Relaxed structures: NbVBr6

Hydrostatic pressure was applied to NbVBr6. The atoms and the lattice relaxed at each pressure.

NbVBr6 (Fm-3m), at 1 GPa, spin-polarized, relaxed in r2SCAN (VASP):
{"group": "Fm-3m", "cell": {"a": 10.267}, "sites": [["Br", "24e", 0, 0, 0.248], ["Nb", "4a", 0, 0, 0], ["V", "4b", 0, 0, 0.5]]}

NbVBr6 (Fm-3m), at 1 GPa, spin-polarized, relaxed in PBEsol (VASP):
{"group": "Fm-3m", "cell": {"a": 10.073}, "sites": [["Br", "24e", 0, 0, 0.2507], ["Nb", "4a", 0, 0, 0], ["V", "4b", 0, 0, 0.5]]}

NbVBr6 (Fm-3m), at 2 GPa, spin-polarized, relaxed in r2SCAN (VASP):
{"group": "Fm-3m", "cell": {"a": 10.186}, "sites": [["Br", "24e", 0, 0, 0.2487], ["Nb", "4a", 0, 0, 0], ["V", "4b", 0, 0, 0.5]]}

NbVBr6 (Fm-3m), at 2 GPa, spin-polarized, relaxed in PBEsol (VASP):
{"group": "Fm-3m", "cell": {"a": 10.002}, "sites": [["Br", "24e", 0, 0, 0.2512], ["Nb", "4a", 0, 0, 0], ["V", "4b", 0, 0, 0.5]]}

NbVBr6 (Fm-3m), at 3 GPa, spin-polarized, relaxed in r2SCAN (VASP):
{"group": "Fm-3m", "cell": {"a": 10.114}, "sites": [["Br", "24e", 0, 0, 0.2492], ["Nb", "4a", 0, 0, 0], ["V", "4b", 0, 0, 0.5]]}

NbVBr6 (Fm-3m), at 3 GPa, spin-polarized, relaxed in PBEsol (VASP):
{"group": "Fm-3m", "cell": {"a": 9.938}, "sites": [["Br", "24e", 0, 0, 0.2516], ["Nb", "4a", 0, 0, 0], ["V", "4b", 0, 0, 0.5]]}
